Computed properties of Co4Ru5 (I4/mmm)

Co4Ru5 was built from Co4Ni5 (I4/mmm) by replacing Ni by Ru.

Method
We optimised the atoms and lattice with plane-wave PBEsol in VASP, keeping the symmetry. For comparison we relaxed it with the machine-learned potential SevenNet-0.

Computing times, on virtual CPUs of a shared AMD EPYC server
Method | k-points | One run
PBEsol (VASP) | 11×11×11 | not given
SevenNet-0 | n/a | under 1 s on 1 CPU
PBEsol+DMFT (w2dynamics) | 10×10×10 | 12 min on 16 CPUs
One run is the wall time to compute the 9-atom cell from scratch, at fixed geometry with those k-points, plus any analysis of its bands, orbitals and charges, which differs between methods. DMFT's k-points and times are for primitive cells, which can have fewer atoms, and one run covers its bands and all the iterations of its loop.

The properties listed below are for a state with no moment on Co. The density of states is a broadened average over interpolated bands, and can be 20% or more from the value at the Fermi level itself.

Structure
data_Co4Ru5
_symmetry_space_group_name_H-M 'I4/mmm'
_symmetry_Int_Tables_number 139
_cell_length_a 7.674
_cell_length_b 7.674
_cell_length_c 3.645
_cell_angle_alpha 90
_cell_angle_beta 90
_cell_angle_gamma 90
loop_
_atom_site_label
_atom_site_fract_x
_atom_site_fract_y
_atom_site_fract_z
Co1 0 0.3358 0
Ru1 0 0 0
Ru2 0.3307 0.3307 0

Properties
Method | Formation energy (eV/atom) | Volume per atom (Å³) | Bulk modulus (GPa) | Density of states at E_F (states/eV per atom)
PBEsol | 0.148 | 11.92 | n/a | 1.21
SevenNet-0 | 0.123 | 12.60 | 225 | n/a

It has no band gap in PBEsol, and the states at the Fermi level are mainly Co d and Ru d. Dynamical mean-field theory (PBEsol+DMFT in w2dynamics; U = 7.3 eV and J = 0.88 eV on Co d; U = 4.7 eV and J = 0.62 eV on Ru d) describes the paramagnet at 600 K. Such results depend on U and J. The paramagnet is a Fermi liquid. It has a mass enhancement of 1.5 and no large unscreened d moment.

Stability
At 0 K, SevenNet-0 finds it unstable, with imaginary vibration in a supercell of 72 atoms (down to 48i cm⁻¹). In PBEsol it is unstable against its elements.